Relaxed structures: NbCu

In NbCu, every Cu atom was replaced by Co, Ir or Pt. Each began in the structure of NbCu, and the atoms and the lattice relaxed within its symmetry.

NbCu (P2/m), relaxed in AM05 (VASP):
{"group": "P2/m", "cell": {"a": 4.805, "b": 2.713, "c": 6.891, "beta": 102.76}, "sites": [["Cu", "1e", 0.5, 0.5, 0], ["Cu", "2n", 0.2852, 0.5, 0.3339], ["Nb", "1a", 0, 0, 0], ["Nb", "2m", 0.2323, 0, 0.6691]]}

NbCu (P2/m), relaxed in SCAN+rVV10 (VASP):
{"group": "P2/m", "cell": {"a": 4.786, "b": 2.714, "c": 6.901, "beta": 103.03}, "sites": [["Cu", "1e", 0.5, 0.5, 0], ["Cu", "2n", 0.2815, 0.5, 0.3341], ["Nb", "1a", 0, 0, 0], ["Nb", "2m", 0.2373, 0, 0.6689]]}

NbCu (P2/m), relaxed in HISS (our DFT code):
{"group": "P2/m", "cell": {"a": 4.836, "b": 2.699, "c": 6.997, "beta": 102.97}, "sites": [["Cu", "1e", 0.5, 0.5, 0], ["Cu", "2n", 0.2819, 0.5, 0.3345], ["Nb", "1a", 0, 0, 0], ["Nb", "2m", 0.2346, 0, 0.6686]]}

NbCu (P2/m), relaxed in LDA (SIESTA):
{"group": "P2/m", "cell": {"a": 4.775, "b": 2.676, "c": 6.783, "beta": 102.54}, "sites": [["Cu", "1e", 0.5, 0.5, 0], ["Cu", "2n", 0.2895, 0.5, 0.3334], ["Nb", "1a", 0, 0, 0], ["Nb", "2m", 0.2298, 0, 0.6692]]}

NbCo (P2/m), unstable to distortion according to a learned potential, relaxed in HSE06 (our DFT code):
{"group": "P2/m", "cell": {"a": 4.676, "b": 2.711, "c": 6.775, "beta": 106.51}, "sites": [["Co", "1e", 0.5, 0.5, 0], ["Co", "2n", 0.2543, 0.5, 0.3277], ["Nb", "1a", 0, 0, 0], ["Nb", "2m", 0.2791, 0, 0.6587]]}

NbCo (P2/m), unstable to distortion according to a learned potential, relaxed in HISS (our DFT code):
{"group": "P2/m", "cell": {"a": 4.668, "b": 2.824, "c": 6.548, "beta": 107.08}, "sites": [["Co", "1e", 0.5, 0.5, 0], ["Co", "2n", 0.2613, 0.5, 0.3278], ["Nb", "1a", 0, 0, 0], ["Nb", "2m", 0.2822, 0, 0.6586]]}

NbCo (P2/m), unstable to distortion according to a learned potential, relaxed in LDA (SIESTA):
{"group": "P2/m", "cell": {"a": 4.57, "b": 2.726, "c": 6.695, "beta": 105.87}, "sites": [["Co", "1e", 0.5, 0.5, 0], ["Co", "2n", 0.2495, 0.5, 0.3297], ["Nb", "1a", 0, 0, 0], ["Nb", "2m", 0.277, 0, 0.662]]}

NbIr (P2/m), relaxed in HSE06 (our DFT code):
{"group": "P2/m", "cell": {"a": 4.86, "b": 2.822, "c": 7.113, "beta": 104.93}, "sites": [["Ir", "1e", 0.5, 0.5, 0], ["Ir", "2n", 0.2546, 0.5, 0.3307], ["Nb", "1a", 0, 0, 0], ["Nb", "2m", 0.2535, 0, 0.6599]]}

NbIr (P2/m), relaxed in HISS (our DFT code):
{"group": "P2/m", "cell": {"a": 4.837, "b": 2.804, "c": 7.183, "beta": 105.46}, "sites": [["Ir", "1e", 0.5, 0.5, 0], ["Ir", "2n", 0.252, 0.5, 0.3296], ["Nb", "1a", 0, 0, 0], ["Nb", "2m", 0.2584, 0, 0.6587]]}

NbIr (P2/m), relaxed in LDA (SIESTA):
{"group": "P2/m", "cell": {"a": 4.826, "b": 2.818, "c": 6.999, "beta": 104.35}, "sites": [["Ir", "1e", 0.5, 0.5, 0], ["Ir", "2n", 0.2574, 0.5, 0.3326], ["Nb", "1a", 0, 0, 0], ["Nb", "2m", 0.2477, 0, 0.6639]]}

NbPt (P2/m), relaxed in AM05 (VASP):
{"group": "P2/m", "cell": {"a": 4.979, "b": 2.781, "c": 7.05, "beta": 102.18}, "sites": [["Nb", "1a", 0, 0, 0], ["Nb", "2m", 0.2305, 0, 0.6701], ["Pt", "1e", 0.5, 0.5, 0], ["Pt", "2n", 0.274, 0.5, 0.3344]]}

NbPt (P2/m), relaxed in SCAN+rVV10 (VASP):
{"group": "P2/m", "cell": {"a": 4.952, "b": 2.764, "c": 7.044, "beta": 102.06}, "sites": [["Nb", "1a", 0, 0, 0], ["Nb", "2m", 0.2338, 0, 0.6717], ["Pt", "1e", 0.5, 0.5, 0], ["Pt", "2n", 0.2702, 0.5, 0.3347]]}

NbPt (P2/m), relaxed in HSE06 (our DFT code):
{"group": "P2/m", "cell": {"a": 4.988, "b": 2.783, "c": 7.069, "beta": 101.95}, "sites": [["Nb", "1a", 0, 0, 0], ["Nb", "2m", 0.2331, 0, 0.6718], ["Pt", "1e", 0.5, 0.5, 0], ["Pt", "2n", 0.2699, 0.5, 0.3351]]}

NbPt (P2/m), relaxed in HISS (our DFT code):
{"group": "P2/m", "cell": {"a": 4.979, "b": 2.771, "c": 7.063, "beta": 101.78}, "sites": [["Nb", "1a", 0, 0, 0], ["Nb", "2m", 0.2343, 0, 0.6724], ["Pt", "1e", 0.5, 0.5, 0], ["Pt", "2n", 0.2698, 0.5, 0.3352]]}

NbPt (P2/m), relaxed in LDA (SIESTA):
{"group": "P2/m", "cell": {"a": 4.951, "b": 2.766, "c": 7.004, "beta": 102.18}, "sites": [["Nb", "1a", 0, 0, 0], ["Nb", "2m", 0.2303, 0, 0.6703], ["Pt", "1e", 0.5, 0.5, 0], ["Pt", "2n", 0.2733, 0.5, 0.3347]]}

NbPt (P2/m), held on the lattice of NbCu, relaxed in r2SCAN (our DFT code):
{"group": "P2/m", "cell": {"a": 4.834, "b": 2.72, "c": 6.919, "beta": 102.69}, "sites": [["Nb", "1a", 0, 0, 0], ["Nb", "2m", 0.2279, 0, 0.6706], ["Pt", "1e", 0.5, 0.5, 0], ["Pt", "2n", 0.2746, 0.5, 0.3349]]}

NbPt (P2/m), held on the lattice of NbCu, relaxed in PBEsol (our DFT code):
{"group": "P2/m", "cell": {"a": 4.8, "b": 2.702, "c": 6.866, "beta": 102.63}, "sites": [["Nb", "1a", 0, 0, 0], ["Nb", "2m", 0.2266, 0, 0.6701], ["Pt", "1e", 0.5, 0.5, 0], ["Pt", "2n", 0.2759, 0.5, 0.3347]]}

NbPt (P2/m), held on the lattice of NbCu, relaxed in HSE06 (our DFT code):
{"group": "P2/m", "cell": {"a": 4.856, "b": 2.691, "c": 7.01, "beta": 102.97}, "sites": [["Nb", "1a", 0, 0, 0], ["Nb", "2m", 0.23, 0, 0.6714], ["Pt", "1e", 0.5, 0.5, 0], ["Pt", "2n", 0.2729, 0.5, 0.3352]]}

NbPt (P2/m), held on the lattice of NbCu, relaxed in HISS (our DFT code):
{"group": "P2/m", "cell": {"a": 4.834, "b": 2.703, "c": 6.993, "beta": 102.93}, "sites": [["Nb", "1a", 0, 0, 0], ["Nb", "2m", 0.2314, 0, 0.6721], ["Pt", "1e", 0.5, 0.5, 0], ["Pt", "2n", 0.2722, 0.5, 0.3354]]}

NbPt (P2/m), held on the lattice of NbCu, relaxed in LDA (SIESTA):
{"group": "P2/m", "cell": {"a": 4.772, "b": 2.676, "c": 6.787, "beta": 102.57}, "sites": [["Nb", "1a", 0, 0, 0], ["Nb", "2m", 0.2254, 0, 0.67], ["Pt", "1e", 0.5, 0.5, 0], ["Pt", "2n", 0.277, 0.5, 0.3348]]}
